Relaxed structures: ScF3

In ScF3, every Sc atom was replaced by Al, Y or Bi. Each began in the structure of ScF3, and the atoms and the lattice relaxed within its symmetry.

BiF3 (Pm-3m), relaxed in PBEsol (VASP):
{"group": "Pm-3m", "cell": {"a": 4.516}, "sites": [["Bi", "1a", 0, 0, 0], ["F", "3d", 0, 0, 0.5]]}

BiF3 (Pm-3m), relaxed in PBE (Quantum ESPRESSO):
{"group": "Pm-3m", "cell": {"a": 4.564}, "sites": [["Bi", "1a", 0, 0, 0], ["F", "3d", 0, 0, 0.5]]}
